Relaxed structures: CdZn4S5

In CdZn4S5, every Cd atom was replaced by Mg, Hg or Pb. Each began in the structure of CdZn4S5, and the atoms and the lattice relaxed within its symmetry.

CdZn4S5 (I-4m2), relaxed in PBE (VASP):
{"group": "I-4m2", "cell": {"a": 3.906, "c": 27.887}, "sites": [["Cd", "2b", 0, 0, 0.5], ["S", "2c", 0, 0.5, 0.25], ["S", "4f", 0, 0.5, 0.0583], ["S", "4f", 0, 0.5, 0.654], ["Zn", "4e", 0, 0, 0.106], ["Zn", "4e", 0, 0, 0.298]]}

MgZn4S5 (I-4m2), held on the lattice of CdZn4S5, relaxed in PBE (VASP):
{"group": "I-4m2", "cell": {"a": 3.906, "c": 27.887}, "sites": [["Mg", "2b", 0, 0, 0.5], ["S", "2c", 0, 0.5, 0.25], ["S", "4f", 0, 0.5, 0.0539], ["S", "4f", 0, 0.5, 0.6521], ["Zn", "4e", 0, 0, 0.103], ["Zn", "4e", 0, 0, 0.299]]}
